Relaxed structures: HfZr3O8

One point defect at a time was put into HfZr3O8: O vacancy (next to 2 Zr); Zr vacancy (site 2 of 2); O interstitial. The perfect cell has 24 atoms. Its lattice was held, and the atoms relaxed.

A neutral Zr vacancy (site 2 of 2) in HfZr3O8 (I-42m), 24-atom cell, spin-polarized, relaxed in PBE (VASP):
{"group": "Amm2", "cell": {"a": 7.228, "b": 7.228, "c": 10.535}, "sites": [["Hf", "2a", 0, 0, 0.9896], ["Hf", "2b", 0.5, 0, 0.5089], ["O", "4c", 0.223, 0, 0.847], ["O", "4c", 0.2391, 0, 0.1087], ["O", "4c", 0.2421, 0, 0.6004], ["O", "4c", 0.2636, 0, 0.3513], ["O", "4d", 0, 0.2346, 0.1513], ["O", "4d", 0, 0.2405, 0.4013], ["O", "4e", 0.5, 0.2238, 0.6498], ["O", "4e", 0.5, 0.2382, 0.39], ["Zr", "2a", 0, 0, 0.5009], ["Zr", "8f", 0.2561, 0.2479, 0.7502]]}

A neutral O interstitial in HfZr3O8 (I-42m), 24-atom cell, relaxed in PBE (VASP):
25
Lattice="-2.5556 2.5556 -5.2675 2.5556 -2.5556 -5.2675 -5.1112 -5.1112 0" pbc="T T T"
O -3.872 -4.756 -9.031
O -1.397 -1.218 -9.032
O -3.53 -3.356 -8.693
Zr -2.581 -0.009 -7.84
Zr -2.453 -5.028 -7.586
O -6.408 -3.726 -6.918
O 1.311 -1.368 -6.859
O -1.156 -3.72 -6.755
O -3.838 -1.311 -6.817
O -1.266 -1.212 -6.411
O -3.72 -3.894 -6.169
Hf -2.512 -2.423 -5.325
Zr -5.072 -5.136 -5.247
Zr 0.032 -4.985 -5.217
O -1.642 0.892 -4.503
O -3.625 -6.272 -4.27
O -1.447 -3.774 -4.21
O -3.736 -1.236 -4.198
O -1.158 -1.315 -3.731
O -4.132 -3.841 -3.596
Zr -2.522 0.039 -2.784
Zr -2.73 -4.932 -2.658
O -1.259 -1.342 -1.139
O -3.832 -3.746 -0.96
Hf -0.06 -0.049 -0.123
